Monoclinic NaLiZrSe3 from first principles

This crystal was derived from Na2ZrSe3 (C2/m) by replacing 50% of the Na by Li in an ordered pattern.

Method
Our DFT code relaxed the cell in r2SCAN, with our DFT code's soft PAW datasets, plane waves to 500 eV, Gaussian smearing of 0.02 eV. That geometry also served for G0W0@r2SCAN (VASP). A copy was also relaxed with PBEsol (our DFT code).

Computing times, on virtual CPUs of a shared Intel Xeon server
Method | k-points | One run
r2SCAN (our DFT code) | 4×4×4 | 2.5 min on 2 CPUs
PBEsol (our DFT code) | 4×4×4 | 83 s on 1 CPU
LAK (VASP) | 4×4×4 | not given
DD-r2SCANH (VASP) | 3×3×2 | not given
HSE06 (VASP) | 3×3×2 | not given
G0W0@r2SCAN (VASP) | 3×3×2 | not given
evGW0@r2SCAN (VASP) | 2×2×2 | not given
One run is the wall time to compute the 12-atom cell from scratch, at fixed geometry with those k-points, plus any analysis of its bands, orbitals and charges, which differs between methods. One run of DD-r2SCANH (VASP) leaves out the run for its permittivity.

The G0W0@r2SCAN k-mesh misses a band edge, which was reached by a step of 0.23 eV along the r2SCAN bands.

Structure
data_NaLiZrSe3
_symmetry_space_group_name_H-M 'C2/m'
_symmetry_Int_Tables_number 12
_cell_length_a 6.87
_cell_length_b 11.719
_cell_length_c 7.049
_cell_angle_alpha 90
_cell_angle_beta 108.27
_cell_angle_gamma 90
loop_
_atom_site_label
_atom_site_fract_x
_atom_site_fract_y
_atom_site_fract_z
Li1 0 0 0
Li2 0 0.5 0.5
Na1 0 0.3375 0
Se1 0.2159 0 0.7361
Se2 0.2532 0.1695 0.2753
Zr1 0 0.1686 0.5

Properties
Method | Band gap (eV) | Formation energy (eV/atom) | Volume per atom (Å³) | Mean static permittivity
r2SCAN | 1.46 | −1.544 | 22.45 | 29.4
G0W0@r2SCAN | 2.22 | n/a | n/a | n/a
PBEsol | 0.98 | −1.314 | 21.77 | n/a

In r2SCAN the gap is indirect; the valence edge is mainly Se p; the conduction edge is mainly Zr d. The self-consistent evGW0@r2SCAN in the program VASP gives a band gap of 2.25 eV.

Stability
At 0 K, r2SCAN finds no imaginary vibration at the zone centre. Its r2SCAN energy of mixing from Na2ZrSe3 and Li2ZrSe3 in the C2/m structure is +3 meV/atom.